Crystal record: Sn4S2TeSe5 (Pm)

Sn4S2TeSe5 was modelled from Sn2SSe3 (P2/m; itself made from SnSe2 by substitution) by replacing 16.7% of the Se by Te in an ordered pattern.

Structure relaxed by PBE+D3(BJ) in the program VASP.

Computing times, on virtual CPUs of a shared server
Method | k-points | One run
PBE+D3(BJ) (VASP) | 5×8×3 | 3.7 min on 2 CPUs
LAK (VASP) | 5×8×3 | 6.1 min on 4 CPUs
One run is the wall time to compute the 12-atom cell from scratch, at fixed geometry with those k-points, plus any analysis of its bands, orbitals and charges, which differs between methods.

The density of states is a broadened average over interpolated bands, and can be 20% or more from the value at the Fermi level itself. The formation energy's elemental references include the S8 molecule.

The crystal is monoclinic, Pm (No. 6), with a = 6.639 Å, b = 3.817 Å, c = 12.101 Å, β = 90.9°. Its sites are S 1a (0.666, 0, 0.8787), 1a (0.337, 0, 0.1150); Te 1a (0.656, 0, 0.3528); Se 1b (0.843, 1/2, 0.1289), 1b (0.834, 1/2, 0.6385), 1b (0.167, 1/2, 0.3739), 1b (0.168, 1/2, 0.8633), 1a (0.330, 0, 0.6415); Sn 1a (0.004, 0, 0.9947), 1a (0.998, 0, 0.5040), 1b (0.504, 1/2, 0.9975), 1b (0.493, 1/2, 0.5112).

Property | PBE+D3(BJ)
Formation energy (eV/atom) | −0.355
Volume per atom (Å³) | 25.55
Density of states within 0.4 eV of E_F (states/eV per atom) | 0.16

It has no band gap in PBE+D3(BJ), and the states at the Fermi level are mainly Se p, Te p and Sn s.

Its PBE+D3(BJ) energy of mixing from Sn2SSe3 and Sn2STe3 in the P2/m structure is +11 meV/atom.